LaTi2GaC (P4/mmm)

This crystal was modelled from Ti3AlC (Pm-3m) by replacing 33.3% of the Ti by La in an ordered pattern, then replacing Al by Ga.

r2SCAN: meta-GGA DFT (our DFT code), gave the structure
HSE06: hybrid DFT (our DFT code), relaxed for itself
PBEsol: plane-wave DFT (our DFT code), relaxed for itself
PET-OMat-S: machine-learned potential, relaxed for itself

Computing times, on virtual CPUs of a shared AMD EPYC server
Method | k-points | One run
r2SCAN (our DFT code) | 9×9×8 | 56 s on 1 CPU
PBEsol (our DFT code) | 9×9×8 | 44 s on 1 CPU
r2SCAN+SOC (VASP) | 9×9×8 | not given
r2SCAN (our DFT code, second run) | 9×9×8 | 31 s on 1 CPU
SCAN+rVV10 (VASP) | 9×9×8 | not given
HSE06 (our DFT code) | 7×7×7 | 57 s on 6 CPUs
PET-OMat-S | n/a | under 1 s on 1 CPU
PBEsol+DMFT (w2dynamics) | 10×10×8 | not given
One run is the wall time to compute the 5-atom cell from scratch, at fixed geometry with those k-points, plus any analysis of its bands, orbitals and charges, which differs between methods. DMFT's k-points and times are for primitive cells, which can have fewer atoms, and one run covers its bands and all the iterations of its loop.

A machine-learned potential finds that this structure, once disturbed, distorts and gains at least 127 meV per atom. r2SCAN tends to overstate a metal's moments. The formation energy's elemental references include diamond-cubic C. HSE06 tends to make a metal's bands too wide and its moments too large, so a GGA is often nearer to measurement. The density of states is a broadened average over interpolated bands, and can be 20% or more from the value at the Fermi level itself. The spins were started parallel, and another order may lie lower.

The crystal is tetragonal (P4/mmm). Its primitive cell in fractional coordinates:
a, b, c = 4.326, 4.326, 5.098 Å; α, β, γ = 90°, 90°, 90°
C 0.5 0.5 0.5
Ga 0 0 0
La 0.5 0.5 0
Ti 0.5 0 0.5
Ti 0 0.5 0.5

Formation energy (eV/atom): r2SCAN gives −0.285, PBEsol gives −0.223, PET-OMat-S gives −0.234
Spin moment per atom (μB): r2SCAN gives 0.29, HSE06 gives 0.45, PBEsol gives 0.08
Volume per atom (Å³): r2SCAN gives 19.08, PBEsol gives 18.27, PET-OMat-S gives 18.99
Bulk modulus (GPa): PBEsol gives 105, PET-OMat-S gives 97
Density of states at E_F (states/eV per atom): r2SCAN gives 0.68, HSE06 gives 0.48, PBEsol gives 0.90
Shear modulus (GPa): PBEsol gives 49, PET-OMat-S gives 48
Debye temperature from elasticity (K): PBEsol gives 367, PET-OMat-S gives 365

It has no band gap in r2SCAN, and the states at the Fermi level are mainly Ti d. It has none in HSE06 either. Dynamical mean-field theory (PBEsol+DMFT in w2dynamics; U = 3.7 eV and J = 0.57 eV on Ti d; no 4f states) describes the paramagnet at 600 K. Such results depend on U and J. The paramagnet is a Fermi liquid. It has a mass enhancement of 1.4 and no large unscreened d moment.

At 0 K, r2SCAN finds it unstable, with imaginary vibration at the zone centre (down to 129i cm⁻¹).